Relaxed structures: HfTi5C3

In HfTi5C3, one Hf atom in 4 was replaced by Sc, Zr or Mo. All runs used one cell of 36 atoms, in which the atoms and the lattice relaxed.

HfTi5C3 (C2/m), relaxed in r2SCAN:
{"group": "C2/m", "cell": {"a": 9.698, "b": 7.074, "c": 7.972, "beta": 115.59}, "sites": [["C", "2a", 0, 0, 0], ["C", "2c", 0, 0, 0.5], ["C", "4i", 0.1584, 0.5, 0.6677], ["C", "4i", 0.1662, 0.5, 0.1656], ["Hf", "4i", 0.1036, 0, 0.3045], ["Ti", "4g", 0, 0.3002, 0], ["Ti", "4i", 0.069, 0.5, 0.3663], ["Ti", "4i", 0.2353, 0, 0.0313], ["Ti", "8j", 0.166, 0.2005, 0.6709]]}

HfTi5C3 (C2/m), relaxed in PBEsol:
{"group": "C2/m", "cell": {"a": 9.633, "b": 7.026, "c": 7.919, "beta": 115.67}, "sites": [["C", "2a", 0, 0, 0], ["C", "2c", 0, 0, 0.5], ["C", "4i", 0.1581, 0.5, 0.6678], ["C", "4i", 0.1664, 0.5, 0.166], ["Hf", "4i", 0.104, 0, 0.3049], ["Ti", "4g", 0, 0.3002, 0], ["Ti", "4i", 0.0693, 0.5, 0.3663], ["Ti", "4i", 0.2355, 0, 0.0311], ["Ti", "8j", 0.1657, 0.2008, 0.6707]]}

Sc substituting for Hf in HfTi5C3 (C2/m), 1 in 4, relaxed in r2SCAN:
36
Lattice="0 -7.0694 0 -1.4036 3.5347 -7.1923 9.7076 0 0.0084" pbc="T T T"
Ti 3.449 -2.123 -7.186
C 3.455 0 -7.187
Ti 3.449 2.123 -7.186
Ti 0.754 -3.535 -6.955
Ti 5.631 0 -6.957
C 4.501 -3.535 -6
C -0.379 0 -5.989
Sc 8.263 -3.535 -4.99
Hf 3.405 0 -4.999
C 0.786 -3.535 -4.808
Ti 5.557 -2.119 -4.808
Ti 0.716 -1.42 -4.826
C 5.613 0 -4.794
Ti 0.716 1.42 -4.826
Ti 5.557 2.119 -4.808
Ti 2.87 -3.535 -4.549
Ti 7.699 0 -4.546
C 6.583 -3.535 -3.594
C 1.729 0 -3.591
Ti 0.609 -3.535 -2.632
Ti 5.445 0 -2.627
Ti 2.748 -5.652 -2.361
Ti 7.589 -4.951 -2.365
C 2.691 -3.535 -2.384
Ti 7.589 -2.118 -2.365
Ti 2.748 -1.418 -2.361
C 7.529 0 -2.38
Hf 4.897 -3.535 -2.18
Hf 0.034 0 -2.207
C 8.666 -3.535 -1.197
C 3.807 0 -1.18
Ti 2.675 -3.535 -0.216
Ti 7.53 0 -0.229
Ti 0.001 -4.949 -0.014
Ti 0.001 -2.121 -0.014
C 0.001 0 -0.012

Sc substituting for Hf in HfTi5C3 (C2/m), 1 in 4, relaxed in PBEsol:
36
Lattice="0 -7.0233 0 -1.3898 3.5116 -7.1355 9.6387 0 0.0032" pbc="T T T"
Ti 3.429 -2.109 -7.133
Ti 3.429 2.109 -7.133
Ti 0.755 -3.512 -6.902
Ti 5.596 0 -6.908
C 4.471 -3.512 -5.952
C -0.369 0 -5.942
Sc 8.209 -3.512 -4.953
Hf 3.386 0 -4.959
C 0.78 -3.512 -4.77
Ti 5.523 -2.104 -4.776
Ti 0.715 -1.412 -4.788
C 5.58 0 -4.76
Ti 0.715 1.412 -4.788
Ti 5.523 2.104 -4.776
Ti 2.853 -3.512 -4.516
Ti 7.652 0 -4.514
C 6.541 -3.512 -3.572
C 1.718 0 -3.564
Ti 0.6 -3.512 -2.613
Ti 5.405 0 -2.61
C 2.669 -3.512 -2.368
C 7.475 0 -2.366
Ti 2.726 -5.613 -2.345
Ti 7.535 -4.921 -2.349
Ti 7.535 -2.102 -2.349
Ti 2.726 -1.41 -2.345
Hf 4.863 -3.512 -2.171
Hf 0.034 0 -2.188
C 8.604 -3.512 -1.193
C 3.78 0 -1.177
Ti 2.655 -3.512 -0.217
Ti 7.474 0 -0.228
Ti 0.001 -4.917 -0.012
C 4.823 -3.512 0.002
Ti 0.001 -2.107 -0.012
C -0.001 0 -0.006

Zr substituting for Hf in HfTi5C3 (C2/m), 1 in 4, relaxed in r2SCAN:
36
Lattice="0 -7.0734 0 -1.4002 3.5367 -7.1992 9.7132 0 0.0028" pbc="T T T"
Ti 3.457 -2.124 -7.197
C 3.456 0 -7.194
Ti 3.457 2.124 -7.197
Ti 0.778 -3.537 -6.978
Ti 5.635 0 -6.969
C 4.5 -3.537 -6.007
C -0.363 0 -6.004
Zr 8.265 -3.537 -5.002
Hf 3.412 0 -5.005
C 0.791 -3.537 -4.81
Ti 5.556 -2.119 -4.822
Ti 0.718 -1.418 -4.835
C 5.626 0 -4.803
Ti 0.718 1.418 -4.835
Ti 5.556 2.119 -4.822
Ti 2.869 -3.537 -4.558
Ti 7.712 0 -4.559
C 6.571 -3.537 -3.584
C 1.731 0 -3.599
Ti 0.602 -3.537 -2.637
Ti 5.45 0 -2.633
Ti 2.75 -5.655 -2.368
Ti 7.596 -4.955 -2.357
C 2.687 -3.537 -2.389
Ti 7.596 -2.118 -2.357
Ti 2.75 -1.418 -2.368
C 7.539 0 -2.391
Hf 4.897 -3.537 -2.182
Hf 0.041 0 -2.205
C 8.671 -3.537 -1.193
C 3.816 0 -1.19
Ti 2.678 -3.537 -0.222
Ti 7.538 0 -0.226
Ti 0.003 -4.949 -0.01
Ti 0.003 -2.124 -0.01
C 0.004 0 -0.02

Zr substituting for Hf in HfTi5C3 (C2/m), 1 in 4, relaxed in PBEsol:
36
Lattice="0 -7.0247 0 -1.386 3.5123 -7.1434 9.6461 0 -0.0034" pbc="T T T"
Ti 3.438 -2.109 -7.144
C 3.436 0 -7.141
Ti 3.438 2.109 -7.144
Ti 0.78 -3.512 -6.926
Ti 5.602 0 -6.921
C 4.475 -3.512 -5.961
C -0.355 0 -5.956
Zr 8.214 -3.512 -4.967
Hf 3.394 0 -4.966
C 0.789 -3.512 -4.774
Ti 5.525 -2.102 -4.79
Ti 0.717 -1.41 -4.797
C 5.593 0 -4.771
Ti 0.717 1.41 -4.797
Ti 5.525 2.102 -4.79
Ti 2.854 -3.512 -4.526
Ti 7.665 0 -4.529
C 6.529 -3.512 -3.562
C 1.721 0 -3.573
Ti 0.595 -3.512 -2.618
Ti 5.411 0 -2.617
Ti 2.73 -5.615 -2.352
C 2.667 -3.512 -2.373
Ti 2.73 -1.41 -2.352
C 7.487 0 -2.377
Ti 7.544 -4.923 -2.345
Ti 7.544 -2.102 -2.345
Hf 4.862 -3.512 -2.172
Hf 0.04 0 -2.19
C 8.611 -3.512 -1.192
C 3.789 0 -1.186
Ti 2.658 -3.512 -0.221
Ti 7.484 0 -0.228
Ti 0.001 -4.916 -0.007
Ti 0.001 -2.109 -0.007
C 0.003 0 -0.017

Mo substituting for Hf in HfTi5C3 (C2/m), 1 in 4, relaxed in r2SCAN:
36
Lattice="0 -7.0916 0 -1.4017 3.5458 -7.1462 9.6042 0 0.0261" pbc="T T T"
Ti 8.176 -1.421 -7.064
Ti 8.176 1.421 -7.064
C 8.187 -3.546 -7.037
Ti 0.746 -3.546 -6.898
Ti 5.543 0 -6.927
C -0.363 0 -5.959
C 4.426 -3.546 -5.934
Mo 8.182 -3.546 -4.966
Hf 3.352 0 -4.964
C 0.683 -3.546 -4.757
Ti 5.539 -2.117 -4.818
Ti 0.621 -1.43 -4.759
C 5.56 0 -4.769
Ti 0.621 1.43 -4.759
Ti 5.539 2.117 -4.818
Ti 2.776 -3.546 -4.537
Ti 7.63 0 -4.494
C 6.58 -3.546 -3.615
C 1.679 0 -3.57
Ti 0.562 -3.546 -2.62
Ti 5.389 0 -2.607
Ti 7.565 -4.971 -2.36
C 2.65 -3.546 -2.373
Ti 7.565 -2.121 -2.36
Ti 2.706 -5.668 -2.348
Ti 2.706 -1.423 -2.348
C 7.471 0 -2.347
Hf 4.884 -3.546 -2.209
Hf 0.068 0 -2.1
C 3.762 0 -1.174
C 8.579 -3.546 -1.149
Ti 2.649 -3.546 -0.231
Ti 7.445 0 -0.19
Ti 4.802 -5.674 0.005
C 4.789 -3.546 -0.008
Ti 4.802 -1.418 0.005

Mo substituting for Hf in HfTi5C3 (C2/m), 1 in 4, relaxed in PBEsol:
36
Lattice="0 -7.0419 0 -1.3865 3.5209 -7.094 9.5398 0 0.0181" pbc="T T T"
C 8.137 -3.521 -6.992
Ti 8.126 -1.411 -7.019
Ti 8.126 1.411 -7.019
Ti 5.513 0 -6.882
Ti 0.748 -3.521 -6.849
C 4.4 -3.521 -5.891
C -0.355 0 -5.913
Mo 8.135 -3.521 -4.934
Hf 3.334 0 -4.931
Ti 5.511 -2.101 -4.789
Ti 5.511 2.101 -4.789
C 0.684 -3.521 -4.723
Ti 0.625 -1.42 -4.726
C 5.528 0 -4.739
Ti 0.625 1.42 -4.726
Ti 2.762 -3.521 -4.506
Ti 7.588 0 -4.467
C 6.541 -3.521 -3.595
C 1.67 0 -3.545
Ti 0.558 -3.521 -2.599
Ti 5.353 0 -2.594
Ti 7.515 -4.938 -2.352
C 2.633 -3.521 -2.359
Ti 7.515 -2.104 -2.352
Ti 2.687 -5.627 -2.334
Ti 2.687 -1.415 -2.334
C 7.42 0 -2.334
Hf 4.851 -3.521 -2.203
Hf 0.067 0 -2.086
C 3.736 0 -1.172
C 8.52 -3.521 -1.148
Ti 2.628 -3.521 -0.231
Ti 7.392 0 -0.194
Ti 4.77 -5.634 0.001
C 4.759 -3.521 -0.015
Ti 4.77 -1.408 0.001
